Relaxed structures: NaPSe3

Films of NaPSe3 with (100) faces were cut to different thicknesses. Each has the bulk's composition, and bare surfaces. Indices refer to the conventional cell of the ordered crystal (P-1). The in-plane lattice was held at the bulk's, and all atoms relaxed.

NaPSe3 (P-1), relaxed in r2SCAN (VASP):
{"group": "P-1", "cell": {"a": 6.855, "b": 7.075, "c": 7.12, "alpha": 68.21, "beta": 62.89, "gamma": 62.84}, "sites": [["Na", "2i", 0.4949, 0.2351, 0.7626], ["P", "2i", 0.0918, 0.8432, 0.8441], ["Se", "2i", 0.0004, 0.2127, 0.7883], ["Se", "2i", 0.1518, 0.2199, 0.2186], ["Se", "2i", 0.4574, 0.6879, 0.6911]]}

NaPSe3 (P-1), relaxed in HSE06 (VASP):
{"group": "P-1", "cell": {"a": 6.9, "b": 7.094, "c": 7.215, "alpha": 69.4, "beta": 62.48, "gamma": 62.97}, "sites": [["Na", "2i", 0.5, 0.234, 0.761], ["P", "2i", 0.091, 0.8437, 0.8457], ["Se", "2i", 0.0002, 0.7932, 0.2038], ["Se", "2i", 0.1505, 0.2206, 0.2141], ["Se", "2i", 0.4558, 0.69, 0.6884]]}

The (100) surface of NaPSe3 (P-1), 5.9 Å film, relaxed in r2SCAN (VASP):
10
Lattice="7.3121 -0.1265 0 -3.2634 6.0332 0 0 0 16.6765" pbc="T T F"
Se -0.464 3.128 6.329
Se -2.833 5.882 6.907
Se 3.373 2.253 7.037
Na 1.523 5.136 7.052
P 5.121 3.729 7.322
P 3.425 1.929 9.355
Na -0.289 0.648 9.624
Se 5.173 3.405 9.64
Se 0.803 5.936 9.77
Se 1.698 2.656 10.348

The (100) surface of NaPSe3 (P-1), 5.9 Å film, relaxed in PBEsol (GPAW):
10
Lattice="7.2015 0.0002 0 -3.1111 5.9443 0 0 0 16.6765" pbc="T T F"
Se -0.296 2.992 6.394
Se -2.638 5.839 6.922
Se 3.381 2.32 7.009
Na 1.607 5.11 7.054
P 5.152 3.771 7.343
P 3.364 2.004 9.333
Na -0.292 0.665 9.623
Se 5.136 3.455 9.668
Se 0.843 5.879 9.754
Se 1.611 2.782 10.282

The (100) surface of NaPSe3 (P-1), 11.8 Å film, relaxed in r2SCAN (VASP):
20
Lattice="7.3121 -0.1265 0 -3.2634 6.0332 0 0 0 22.552" pbc="T T F"
Se -0.584 3.311 6.087
Se -2.964 6.019 6.839
Se 3.316 2.347 6.881
Na 1.475 5.114 7.007
P 5.043 3.871 7.172
P 3.351 2.067 9.167
Se 5.159 3.46 9.475
Se 3.882 0.026 9.65
Na 6.911 0.537 9.662
Se 1.569 2.864 10.046
Se 3.938 5.749 12.506
Na 1.86 2.043 12.89
Se 4.888 2.554 12.902
Se 0.348 5.154 13.077
P 5.42 0.513 13.385
P 0.464 4.742 15.38
Na 4.032 3.499 15.545
Se 5.454 0.233 15.671
Se 1.159 2.72 15.713
Se -1.221 5.429 16.465

The (100) surface of NaPSe3 (P-1), 11.8 Å film, relaxed in PBEsol (GPAW):
20
Lattice="7.2015 0.0002 0 -3.1111 5.9443 0 0 0 22.552" pbc="T T F"
Se -0.287 3.057 6.315
Se -2.672 5.859 6.894
Se 3.442 2.296 7.041
Na 1.621 5.097 7.09
P 5.188 3.815 7.329
P 3.422 2.094 9.333
Na -0.276 0.676 9.625
Se 5.249 3.483 9.66
Se 3.934 0.008 9.816
Se 1.586 2.912 10.121
Se 3.987 5.749 12.431
Se 4.75 2.709 12.736
Na 1.759 2.041 12.927
Se 0.325 5.178 12.892
P 5.263 0.623 13.219
P 0.386 4.846 15.223
Se 5.243 0.421 15.511
Na 3.953 3.564 15.462
Se 1.045 2.802 15.658
Se -1.341 5.605 16.237

The (100) surface of NaPSe3 (P-1), 11.8 Å film, relaxed in HSE06 (VASP):
20
Lattice="7.3502 -0.0896 0 -3.2491 6.0866 0 0 0 22.552" pbc="T T F"
Se -0.731 3.274 6.017
Se -3.143 5.932 6.795
Se 3.254 2.297 6.878
P 4.942 3.844 7.125
Na 1.367 4.961 7.079
P 3.317 2.06 9.145
Se 5.112 3.446 9.4
Na 6.895 0.555 9.641
Se 3.852 0.04 9.676
Se 1.543 2.869 10.026
Se 4.038 5.874 12.526
Na 1.936 2.102 12.911
Se 4.978 2.616 12.876
Se 0.469 5.297 13.152
P 5.513 0.596 13.407
P 0.639 4.899 15.427
Na 4.214 3.782 15.473
Se 5.577 0.36 15.674
Se 1.374 2.901 15.757
Se -1.038 5.559 16.535

The (100) surface of NaPSe3 (P-1), 17.6 Å film, relaxed in r2SCAN (VASP):
30
Lattice="7.3121 -0.1265 0 -3.2634 6.0332 0 0 0 28.4275" pbc="T T F"
Se -0.674 3.43 5.961
Se 0.206 0.107 6.708
Se 3.236 2.465 6.755
P 4.957 3.996 7.048
Na 1.409 5.146 6.95
P 3.259 2.207 9.04
Se 5.071 3.592 9.352
Se 3.78 0.167 9.537
Na 6.782 0.744 9.49
Se 1.48 3.021 9.905
Se 7.115 -0.099 12.292
Na 1.78 2.196 12.761
Se 4.768 2.704 12.835
Se 0.29 5.261 12.915
P 5.351 0.656 13.235
P 0.381 4.88 15.193
Se 5.442 0.275 15.513
Se 0.964 2.832 15.592
Na 3.951 3.34 15.666
Se -1.384 5.635 16.136
Se 4.251 2.515 18.522
Na -1.051 4.792 18.937
Se 1.951 5.369 18.89
Se 0.66 1.944 19.075
P 2.472 3.328 19.388
P 0.774 1.54 21.38
Na 4.322 0.39 21.477
Se 2.495 3.07 21.673
Se -1.787 5.555 21.72
Se -0.907 2.232 22.467

The (100) surface of NaPSe3 (P-1), 17.6 Å film, relaxed in PBEsol (GPAW):
30
Lattice="7.2015 0.0002 0 -3.1111 5.9443 0 0 0 28.4275" pbc="T T F"
Se -0.304 3.062 6.307
Se -2.693 5.864 6.873
Se 3.426 2.3 7.038
Na 1.604 5.094 7.096
P 5.17 3.823 7.319
P 3.407 2.114 9.331
Na -0.301 0.734 9.581
Se 5.233 3.505 9.652
Se 3.918 0.027 9.817
Se 1.575 2.941 10.116
Se 4.011 5.806 12.367
Se 4.75 2.746 12.74
Na 1.784 2.06 12.919
Se 0.385 5.196 12.899
P 5.312 0.67 13.221
P 0.43 4.934 15.207
Se 5.357 0.409 15.529
Na 3.957 3.544 15.508
Se 0.992 2.859 15.688
Se -1.38 5.742 16.06
Se 4.167 2.663 18.312
Se 1.824 5.578 18.611
Se 0.509 2.099 18.776
Na -1.159 4.87 18.846
P 2.334 3.49 19.097
P 0.571 1.781 21.108
Na 4.138 0.511 21.331
Se 2.315 3.304 21.39
Se -1.878 5.684 21.555
Se -1.156 2.542 22.12

The (100) surface of NaPSe3 (P-1), 17.6 Å film, relaxed in HSE06 (VASP):
30
Lattice="7.3502 -0.0896 0 -3.2491 6.0866 0 0 0 28.4275" pbc="T T F"
Se -0.804 3.41 5.918
Se 3.175 2.437 6.743
Se -3.224 6.069 6.662
P 4.86 3.983 7.01
Na 1.287 5.092 6.98
P 3.207 2.211 9.012
Se 5.003 3.592 9.287
Na 6.755 0.775 9.445
Se 3.729 0.189 9.546
Se 1.433 3.033 9.873
Se 7.104 -0.073 12.271
Na 1.777 2.167 12.75
Se 4.768 2.718 12.844
Se 0.32 5.346 12.939
P 5.352 0.677 13.234
P 0.439 4.954 15.193
Se 5.47 0.284 15.488
Se 1.022 2.912 15.583
Na 4.013 3.464 15.678
Se -1.313 5.704 16.157
Se 4.358 2.598 18.554
Se 2.062 5.441 18.881
Na -0.964 4.855 18.983
Se 0.788 2.039 19.14
P 2.584 3.42 19.416
Na 4.503 0.539 21.447
P 0.931 1.647 21.418
Se 2.615 3.194 21.684
Se -1.585 5.737 21.765
Se -0.755 2.31 22.51
